Relaxed structures: MnFe3N4

In MnFe3N4, every Mn atom was replaced by Cr, Co or Cd. Each began in the structure of MnFe3N4, and the atoms and the lattice relaxed within its symmetry.

MnFe3N4 (Pc), relaxed in PBEsol (VASP):
{"group": "Pc", "cell": {"a": 5.061, "b": 5.998, "c": 5.06, "beta": 107.29}, "sites": [["Fe", "2a", 0.4923, 0.1134, 0.9887], ["Fe", "2a", 0.5102, 0.3642, 0.5084], ["Fe", "2a", 0.9816, 0.3859, 0.9856], ["Mn", "2a", 0.0102, 0.1358, 0.5083], ["N", "2a", 0.1147, 0.1246, 0.8802], ["N", "2a", 0.1295, 0.3736, 0.3641], ["N", "2a", 0.6106, 0.3749, 0.8798], ["N", "2a", 0.637, 0.1249, 0.3644]]}

CdFe3N4 (Pc), relaxed in r2SCAN (VASP):
{"group": "Pc", "cell": {"a": 5.437, "b": 6.285, "c": 5.276, "beta": 109.28}, "sites": [["Cd", "2a", 0.9663, 0.1405, 0.4693], ["Fe", "2a", 0.0203, 0.3847, 0.9952], ["Fe", "2a", 0.4891, 0.1521, 0.0212], ["Fe", "2a", 0.5067, 0.3938, 0.4866], ["N", "2a", 0.1506, 0.1527, 0.9053], ["N", "2a", 0.1561, 0.4084, 0.3522], ["N", "2a", 0.5505, 0.1113, 0.3795], ["N", "2a", 0.6466, 0.3671, 0.8702]]}

CdFe3N4 (Pc), held on the lattice of MnFe3N4, relaxed in PBEsol (VASP):
{"group": "Pc", "cell": {"a": 5.061, "b": 5.997, "c": 5.061, "beta": 107.3}, "sites": [["Cd", "2a", 0.9905, 0.1581, 0.4864], ["Fe", "2a", 0.5074, 0.1479, 0.0438], ["Fe", "2a", 0.5267, 0.3975, 0.4765], ["Fe", "2a", 0.9743, 0.3904, 0.9765], ["N", "2a", 0.1529, 0.1522, 0.9299], ["N", "2a", 0.1693, 0.429, 0.3311], ["N", "2a", 0.5553, 0.1048, 0.4], ["N", "2a", 0.6097, 0.3461, 0.8352]]}
